Relaxed structures: TeO3

The amount of Ta in TeO3 was varied, by putting it in place of one Te atom in cells of 64, 32 and 16 atoms. In each cell the atoms and the lattice relaxed.

Ta substituting for Te in TeO3 (R-3c), 6.25% Ta, relaxed in r2SCAN:
{"group": "R-3", "cell": {"a": 9.934, "c": 26.251}, "sites": [["O", "18f", 0.0008, 0.8159, 0.8752], ["O", "18f", 0.001, 0.316, 0.3752], ["O", "18f", 0.0016, 0.8191, 0.3752], ["O", "18f", 0.0017, 0.6828, 0.1263], ["O", "18f", 0.0161, 0.8502, 0.5417], ["O", "18f", 0.0165, 0.1668, 0.2915], ["O", "18f", 0.017, 0.1663, 0.7917], ["O", "18f", 0.0246, 0.8523, 0.0427], ["Ta", "3a", 0, 0, 0], ["Te", "3b", 0, 0, 0.5], ["Te", "6c", 0, 0, 0.2501], ["Te", "9d", 0, 0.5, 0.5], ["Te", "9e", 0, 0.5, 0], ["Te", "18f", 0.0013, 0.4995, 0.2498]]}

Ta substituting for Te in TeO3 (R-3c), 6.25% Ta, relaxed in PBEsol:
{"group": "R-3", "cell": {"a": 9.972, "c": 26.341}, "sites": [["O", "18f", 0.001, 0.6824, 0.8752], ["O", "18f", 0.001, 0.1823, 0.3753], ["O", "18f", 0.0015, 0.1799, 0.8752], ["O", "18f", 0.0017, 0.3215, 0.6263], ["O", "18f", 0.0136, 0.1659, 0.0417], ["O", "18f", 0.0137, 0.8469, 0.7915], ["O", "18f", 0.0142, 0.848, 0.2917], ["O", "18f", 0.0237, 0.1718, 0.5424], ["Ta", "3b", 0, 0, 0.5], ["Te", "3a", 0, 0, 0], ["Te", "6c", 0, 0, 0.2499], ["Te", "9d", 0, 0.5, 0.5], ["Te", "9e", 0, 0.5, 0], ["Te", "18f", 0.001, 0.5018, 0.7499]]}

Ta substituting for Te in TeO3 (R-3c), 12.5% Ta, spin-polarized, relaxed in r2SCAN:
{"group": "R-3", "cell": {"a": 9.982, "c": 13.172}, "sites": [["O", "18f", 0.0007, 0.6846, 0.2478], ["O", "18f", 0.0022, 0.817, 0.7492], ["O", "18f", 0.0183, 0.1666, 0.9171], ["O", "18f", 0.0254, 0.8539, 0.4146], ["Ta", "3b", 0, 0, 0.5], ["Te", "3a", 0, 0, 0], ["Te", "9d", 0, 0.5, 0.5], ["Te", "9e", 0, 0.5, 0]]}

Ta substituting for Te in TeO3 (R-3c), 12.5% Ta, spin-polarized, relaxed in PBEsol (doubtful):
{"group": "R-3", "cell": {"a": 10.019, "c": 13.21}, "sites": [["O", "18f", 0.0007, 0.6821, 0.2477], ["O", "18f", 0.0024, 0.8196, 0.749], ["O", "18f", 0.0153, 0.1664, 0.917], ["O", "18f", 0.0248, 0.8536, 0.4152], ["Ta", "3b", 0, 0, 0.5], ["Te", "3a", 0, 0, 0], ["Te", "9d", 0, 0.5, 0.5], ["Te", "9e", 0, 0.5, 0]]}

Ta substituting for Te in TeO3 (R-3c), 25% Ta, spin-polarized, relaxed in r2SCAN:
{"group": "R-3", "cell": {"a": 5.042, "c": 26.589}, "sites": [["O", "18f", 0.0006, 0.627, 0.1261], ["O", "18f", 0.0063, 0.3942, 0.3769], ["Ta", "3a", 0, 0, 0], ["Te", "3b", 0, 0, 0.5], ["Te", "6c", 0, 0, 0.248]]}

Ta substituting for Te in TeO3 (R-3c), 25% Ta, spin-polarized, relaxed in PBEsol:
{"group": "R-3", "cell": {"a": 5.072, "c": 26.609}, "sites": [["O", "18f", 0.0006, 0.3697, 0.626], ["O", "18f", 0.0052, 0.6108, 0.8767], ["Ta", "3b", 0, 0, 0.5], ["Te", "3a", 0, 0, 0], ["Te", "6c", 0, 0, 0.2516]]}
